Relaxed structures: Si

One point defect at a time was put into strained Si: H interstitial; O interstitial. The perfect cell has 32 atoms. Its lattice was held, and the atoms relaxed.

Si (I41/amd), under +1% of biaxial strain in the (001) plane, relaxed in PBE (Quantum ESPRESSO):
{"group": "I4_1/amd", "origin": 2, "cell": {"a": 3.905, "c": 5.427}, "sites": [["Si", "4a", 0, 0.25, 0.875]]}

A neutral H interstitial in Si (I41/amd), under +1% of biaxial strain in the (001) plane, 32-atom cell, relaxed in PBE (Quantum ESPRESSO):
{"group": "C2/m", "cell": {"a": 10.854, "b": 15.621, "c": 9.511, "beta": 124.79}, "sites": [["H", "2b", 0, 0.5, 0], ["Si", "4i", 0.1226, 0, 0.3705], ["Si", "4i", 0.1243, 0, 0.1234], ["Si", "4i", 0.1282, 0.5, 0.386], ["Si", "4i", 0.1707, 0.5, 0.1708], ["Si", "8j", 0.0001, 0.3745, 0.6251], ["Si", "8j", 0.0032, 0.1258, 0.3772], ["Si", "8j", 0.1246, 0.2496, 0.1253], ["Si", "8j", 0.126, 0.2503, 0.3756], ["Si", "8j", 0.2435, 0.1287, 0.8721], ["Si", "8j", 0.2499, 0.1247, 0.1256]]}

A neutral O interstitial in Si (I41/amd), under +1% of biaxial strain in the (001) plane, 32-atom cell, relaxed in PBE (Quantum ESPRESSO):
33
Lattice="0 -7.8106 -5.427 7.8106 0 -5.427 7.8106 0 5.427" pbc="T T T"
Si 7.958 -7.774 -8.093
O 5.05 -7.658 -7.723
Si 9.852 -7.77 -6.757
Si 13.652 -7.771 -6.76
Si 6.185 -7.759 -6.555
Si 9.675 -5.769 -5.483
Si 13.622 -5.827 -5.399
Si 9.725 -1.913 -5.405
Si 5.879 -5.774 -5.328
Si 11.584 -5.749 -4.16
Si 3.879 -5.819 -4.047
Si 7.81 -5.792 -4.011
Si 15.588 -5.827 -4.032
Si 7.778 -1.905 -4.034
Si 11.688 -1.916 -4.045
Si 11.372 -7.759 -2.961
Si 3.937 -7.772 -2.702
Si 7.762 -7.77 -2.693
Si 3.87 -3.863 -2.695
Si 7.786 -3.855 -2.683
Si 11.679 -3.876 -2.696
Si 15.586 -3.863 -2.699
Si 9.722 -3.884 -1.357
Si 1.901 -3.833 -1.373
Si 9.674 -7.772 -1.33
Si 5.834 -3.869 -1.332
Si 13.645 -3.87 -1.331
Si 9.725 -5.817 0.021
Si 9.692 -1.947 -0.035
Si 13.625 -1.908 0.025
Si 5.858 -1.949 0.072
Si 11.608 -1.974 1.294
Si 7.794 -1.925 1.396
